Relaxed structures: CsBa

A uniaxial stress strained CsBa along [010]. Positive strain is tensile. Indices refer to the conventional cell of the ordered crystal (C2/m). The atoms and the rest of the lattice relaxed, so that the only stress is the imposed one.

CsBa (C2/m), relaxed in PBEsol (GPAW):
{"group": "C2/m", "cell": {"a": 9.433, "b": 28.368, "c": 4.581, "beta": 90.02}, "sites": [["Ba", "4e", 0.25, 0.25, 0], ["Ba", "4h", 0, 0.3568, 0.5], ["Cs", "4h", 0, 0.1291, 0.5], ["Cs", "4i", 0.2331, 0.5, 0.9986]]}

CsBa (C2/m), -1% uniaxial strain along [010], relaxed in PBEsol (GPAW):
{"group": "C2/m", "cell": {"a": 9.467, "b": 28.084, "c": 4.594, "beta": 90.01}, "sites": [["Ba", "4e", 0.25, 0.25, 0], ["Ba", "4h", 0, 0.357, 0.5], ["Cs", "4h", 0, 0.1289, 0.5], ["Cs", "4i", 0.2327, 0.5, 0.9989]]}

CsBa (C2/m), -0.5% uniaxial strain along [010], relaxed in PBEsol (GPAW):
{"group": "C2/m", "cell": {"a": 9.447, "b": 28.226, "c": 4.586, "beta": 90.02}, "sites": [["Ba", "4e", 0.25, 0.25, 0], ["Ba", "4h", 0, 0.3569, 0.5], ["Cs", "4h", 0, 0.129, 0.5], ["Cs", "4i", 0.233, 0.5, 0.9986]]}

CsBa (C2/m), +0.5% uniaxial strain along [010], relaxed in PBEsol (GPAW):
{"group": "C2/m", "cell": {"a": 9.418, "b": 28.509, "c": 4.575, "beta": 90.02}, "sites": [["Ba", "4e", 0.25, 0.25, 0], ["Ba", "4h", 0, 0.3567, 0.5], ["Cs", "4h", 0, 0.1292, 0.5], ["Cs", "4i", 0.2333, 0.5, 0.9985]]}

CsBa (C2/m), +1% uniaxial strain along [010], relaxed in PBEsol (GPAW):
{"group": "C2/m", "cell": {"a": 9.401, "b": 28.651, "c": 4.569, "beta": 90.02}, "sites": [["Ba", "4e", 0.25, 0.25, 0], ["Ba", "4h", 0, 0.3567, 0.5], ["Cs", "4h", 0, 0.1293, 0.5], ["Cs", "4i", 0.2335, 0.5, 0.9987]]}

CsBa (C2/m), +1% uniaxial strain along [010], other dimensions held, relaxed in PBEsol (GPAW):
{"group": "C2/m", "cell": {"a": 9.433, "b": 28.651, "c": 4.581, "beta": 90.02}, "sites": [["Ba", "4e", 0.25, 0.25, 0], ["Ba", "4h", 0, 0.3566, 0.5], ["Cs", "4h", 0, 0.1294, 0.5], ["Cs", "4i", 0.2333, 0.5, 0.9985]]}
